Relaxed structures: Pt4GeSi

One point defect at a time was put into Pt4GeSi: Si vacancy; Pt-on-Ge antisite. The perfect cell has 24 atoms. Its lattice was held, and the atoms relaxed.

Pt4GeSi (C2/m), relaxed in r2SCAN (VASP):
{"group": "C2/m", "cell": {"a": 7.29, "b": 3.951, "c": 7.318, "beta": 113.96}, "sites": [["Ge", "2d", 0, 0.5, 0.5], ["Pt", "4i", 0.1248, 0.5, 0.8824], ["Pt", "4i", 0.1254, 0, 0.3656], ["Si", "2a", 0, 0, 0]]}

A neutral Si vacancy in Pt4GeSi (C2/m), 24-atom cell, relaxed in r2SCAN (VASP):
{"group": "C2/m", "cell": {"a": 14.581, "b": 7.902, "c": 7.961, "beta": 122.85}, "sites": [["Ge", "2c", 0, 0, 0.5], ["Ge", "2d", 0, 0.5, 0.5], ["Ge", "4f", 0.25, 0.25, 0.5], ["Pt", "4i", 0.1171, 0, 0.3578], ["Pt", "4i", 0.1197, 0.5, 0.365], ["Pt", "4i", 0.1279, 0, 0.884], ["Pt", "4i", 0.1289, 0.5, 0.8827], ["Pt", "8j", 0.1194, 0.2463, 0.1158], ["Pt", "8j", 0.1298, 0.2503, 0.634], ["Si", "2b", 0, 0.5, 0], ["Si", "4e", 0.25, 0.25, 0]]}

A neutral Si vacancy in Pt4GeSi (C2/m), 24-atom cell, relaxed in PBE (VASP):
{"group": "C2/m", "cell": {"a": 14.738, "b": 7.935, "c": 8.022, "beta": 122.74}, "sites": [["Ge", "2c", 0, 0, 0.5], ["Ge", "2d", 0, 0.5, 0.5], ["Ge", "4f", 0.25, 0.25, 0.5], ["Pt", "4i", 0.1163, 0, 0.3565], ["Pt", "4i", 0.1189, 0.5, 0.3639], ["Pt", "4i", 0.1284, 0, 0.8845], ["Pt", "4i", 0.1293, 0.5, 0.8835], ["Pt", "8j", 0.1189, 0.2461, 0.115], ["Pt", "8j", 0.1306, 0.2503, 0.6351], ["Si", "2b", 0, 0.5, 0], ["Si", "4e", 0.25, 0.25, 0]]}

A neutral Pt-on-Ge antisite in Pt4GeSi (C2/m), 24-atom cell, relaxed in r2SCAN (VASP):
{"group": "C2/m", "cell": {"a": 14.581, "b": 7.902, "c": 7.961, "beta": 122.85}, "sites": [["Ge", "2d", 0, 0.5, 0.5], ["Ge", "4f", 0.25, 0.25, 0.5], ["Pt", "2c", 0, 0, 0.5], ["Pt", "4i", 0.1188, 0.5, 0.364], ["Pt", "4i", 0.1263, 0.5, 0.8802], ["Pt", "4i", 0.1281, 0, 0.3674], ["Pt", "4i", 0.1352, 0, 0.8901], ["Pt", "8j", 0.1192, 0.2504, 0.1147], ["Pt", "8j", 0.1383, 0.2532, 0.6432], ["Si", "2a", 0, 0, 0], ["Si", "2b", 0, 0.5, 0], ["Si", "4e", 0.25, 0.25, 0]]}

A neutral Pt-on-Ge antisite in Pt4GeSi (C2/m), 24-atom cell, relaxed in PBE (VASP):
{"group": "C2/m", "cell": {"a": 14.738, "b": 7.935, "c": 8.022, "beta": 122.74}, "sites": [["Ge", "2d", 0, 0.5, 0.5], ["Ge", "4f", 0.25, 0.25, 0.5], ["Pt", "2c", 0, 0, 0.5], ["Pt", "4i", 0.1183, 0.5, 0.3632], ["Pt", "4i", 0.1268, 0.5, 0.8808], ["Pt", "4i", 0.127, 0, 0.3665], ["Pt", "4i", 0.135, 0, 0.8895], ["Pt", "8j", 0.119, 0.2503, 0.1142], ["Pt", "8j", 0.1386, 0.2526, 0.6438], ["Si", "2a", 0, 0, 0], ["Si", "2b", 0, 0.5, 0], ["Si", "4e", 0.25, 0.25, 0]]}
